Crystal record: Hf3Zr2TiPd6 (Cmm2)

This crystal was derived from HfZrAg2 (P4mm) by replacing 33.3% of the Zr by Ti in an ordered pattern, then replacing Ag by Pd.

Method
Structure relaxed by r2SCAN in our DFT code. Relaxed separately: the hybrid HSE06 (our DFT code), PBEsol (our DFT code) and the machine-learned potential PET-MAD-S 1.6.

Computing times, on virtual CPUs of a shared AMD EPYC server
Method | k-points | One run
r2SCAN (our DFT code) | 7×5×7 | 3 min on 1 CPU
r2SCAN (VASP) | 7×5×7 | not given
PBEsol (our DFT code) | 7×5×7 | 2.1 min on 1 CPU
r2SCAN+D3(BJ) (our DFT code) | 7×5×7 | 2 min on 1 CPU
HSE06 (our DFT code) | 7×5×7 | 81 s on 16 CPUs
PET-MAD-S 1.6 | n/a | under 1 s on 1 CPU
One run is the wall time to compute the 12-atom cell from scratch, at fixed geometry with those k-points, plus any analysis of its bands, orbitals and charges, which differs between methods.

HSE06 tends to make a metal's bands too wide and its moments too large, so a GGA is often nearer to measurement. The density of states is a broadened average over interpolated bands, and can be 20% or more from the value at the Fermi level itself.

Structure
The crystal is orthorhombic (Cmm2). Its primitive cell in extended XYZ format, in Å:
12
Lattice="-3.3916 -3.3916 0 0 0 -6.2354 3.3968 -6.7883 0" pbc="T T T"
Ti -1.696 -1.696 -4.375
Zr -1.696 -5.087 -4.338
Zr 1.702 -5.093 -4.338
Pd 0 0 -3.052
Pd -0.061 -3.33 -3.048
Pd 0.067 -6.85 -3.048
Pd -1.696 -1.696 -1.429
Pd -1.666 -5.117 -1.396
Pd 1.671 -5.063 -1.396
Hf 0 0 -0.083
Hf -0.025 -3.367 -0.081
Hf 0.03 -6.813 -0.081

Properties
Property | r2SCAN | HSE06 | PBEsol | PET-MAD-S 1.6
Formation energy (eV/atom) | −0.606 | −0.699 | −0.595 | −0.586
Volume per atom (Å³) | 17.95 | 18.02 | 17.47 | 18.08
Bulk modulus (GPa) | n/a | n/a | n/a | 112
Density of states within 0.4 eV of E_F (states/eV per atom) | 0.86 | 0.63 | 0.91 | n/a

It has no band gap in r2SCAN. It has none in HSE06 either.

Stability
At 0 K, PET-MAD-S 1.6 finds no imaginary vibration in a supercell of 48 atoms.